Computed properties of Ta6MoW4Ru (Imm2)

This crystal was derived from Ta6Mo5Co (Immm) by replacing 80% of the Mo by W in an ordered pattern, then replacing Co by Ru.

Method
Our DFT code relaxed the cell in r2SCAN, with our DFT code's soft PAW datasets, plane waves to 500 eV, Gaussian smearing of 0.1 eV. A copy was also relaxed with the hybrid HSE06 (our DFT code), the machine-learned potential MACE-MPA-0 and BEEF-vdW (VASP).

Computing times, on virtual CPUs of a shared AMD EPYC server
Method | k-points | One run
r2SCAN (our DFT code) | 7×7×7 | 4.1 min on 1 CPU
r2SCAN (VASP) | 7×7×7 | not given
BEEF-vdW (VASP) | 7×7×7 | not given
r2SCAN+rVV10 (our DFT code) | 7×7×7 | 2.4 min on 1 CPU
HSE06 (our DFT code) | 7×7×7 | 2.4 min on 16 CPUs
MACE-MPA-0 | n/a | under 1 s on 1 CPU
One run is the wall time to compute the 12-atom cell from scratch, at fixed geometry with those k-points, plus any analysis of its bands, orbitals and charges, which differs between methods.

HSE06 tends to make a metal's bands too wide and its moments too large, so a GGA is often nearer to measurement. BEEF-vdW is a GGA with nonlocal correlation for dispersion forces, fitted with surface chemistry in mind. The density of states is a broadened average over interpolated bands, and can be 20% or more from the value at the Fermi level itself.

Properties
Method | Formation energy (eV/atom) | Volume per atom (Å³) | Bulk modulus (GPa) | Density of states within 0.4 eV of E_F (states/eV per atom)
r2SCAN | −0.203 | 16.57 | n/a | 0.54
HSE06 | −0.230 | 16.51 | n/a | 0.47
MACE-MPA-0 | −0.189 | 16.86 | 304 | n/a
BEEF-vdW | −0.184 | 16.89 | n/a | 0.59

It has no band gap in r2SCAN, and the states at the Fermi level are mainly W d and Ta d. It has none in HSE06 either.

Stability
At 0 K, MACE-MPA-0 finds no imaginary vibration in a supercell of 48 atoms.

Structure
The crystal is orthorhombic (Imm2). Its primitive cell in fractional coordinates:
a, b, c = 4.545, 6.429, 7.863 Å; α, β, γ = 114.13°, 106.8°, 90°
Ru 0.5002 0.5002 0.0004
W 0.4994 0.9994 0.9988
W 0.8336 0.8336 0.6672
W 0.1667 0.6667 0.3334
W 0.834 0.334 0.6679
Mo 0.1662 0.1662 0.3324
Ta 0.0003 0.2507 0.0006
Ta 0.0003 0.7498 0.0006
Ta 0.6661 0.9165 0.3322
Ta 0.3336 0.0844 0.6672
Ta 0.6661 0.4158 0.3322
Ta 0.3336 0.5827 0.6672